Relaxed structures: AlBNP

In AlBNP, every P atom was replaced by As or Sb. Each began in the structure of AlBNP, and the atoms and the lattice relaxed within its symmetry.

AlBNP (Pmm2), unstable to distortion according to a learned potential, relaxed in PBE+D3(BJ) (VASP):
{"group": "Pmm2", "cell": {"a": 2.912, "b": 5.455, "c": 6.074}, "sites": [["Al", "1c", 0.5, 0, 0.6184], ["Al", "1d", 0.5, 0.5, 0.0174], ["B", "1a", 0, 0, 0.225], ["B", "1b", 0, 0.5, 0.4299], ["N", "1b", 0, 0.5, 0.1979], ["N", "1c", 0.5, 0, 0.3136], ["P", "1a", 0, 0, 0.9115], ["P", "1d", 0.5, 0.5, 0.6197]]}

AlBNAs (Pmm2), unstable to distortion according to a learned potential, relaxed in PBE+D3(BJ) (VASP):
{"group": "Pmm2", "cell": {"a": 2.715, "b": 5.341, "c": 7.287}, "sites": [["Al", "1c", 0.5, 0, 0.5845], ["Al", "1d", 0.5, 0.5, 0.0342], ["As", "1a", 0, 0, 0.9479], ["As", "1d", 0.5, 0.5, 0.6089], ["B", "1a", 0, 0, 0.2408], ["B", "1b", 0, 0.5, 0.39], ["N", "1b", 0, 0.5, 0.2074], ["N", "1c", 0.5, 0, 0.3197]]}

AlBNSb (Pmm2), unstable to distortion according to a learned potential, relaxed in PBE+D3(BJ) (VASP):
{"group": "Pmm2", "cell": {"a": 2.839, "b": 5.444, "c": 8.078}, "sites": [["Al", "1c", 0.5, 0, 0.5297], ["Al", "1d", 0.5, 0.5, 0.0854], ["B", "1a", 0, 0, 0.2256], ["B", "1b", 0, 0.5, 0.3997], ["N", "1b", 0, 0.5, 0.2342], ["N", "1c", 0.5, 0, 0.2941], ["Sb", "1a", 0, 0, 0.9368], ["Sb", "1d", 0.5, 0.5, 0.6278]]}

AlBNAs (Pmm2), held on the lattice of AlBNP, relaxed in PBE+D3(BJ) (VASP):
{"group": "Pmm2", "cell": {"a": 2.914, "b": 5.456, "c": 6.072}, "sites": [["Al", "1c", 0.5, 0, 0.6103], ["Al", "1d", 0.5, 0.5, 0.0207], ["As", "1a", 0, 0, 0.9116], ["As", "1d", 0.5, 0.5, 0.6273], ["B", "1a", 0, 0, 0.2342], ["B", "1b", 0, 0.5, 0.4227], ["N", "1b", 0, 0.5, 0.1951], ["N", "1c", 0.5, 0, 0.3115]]}
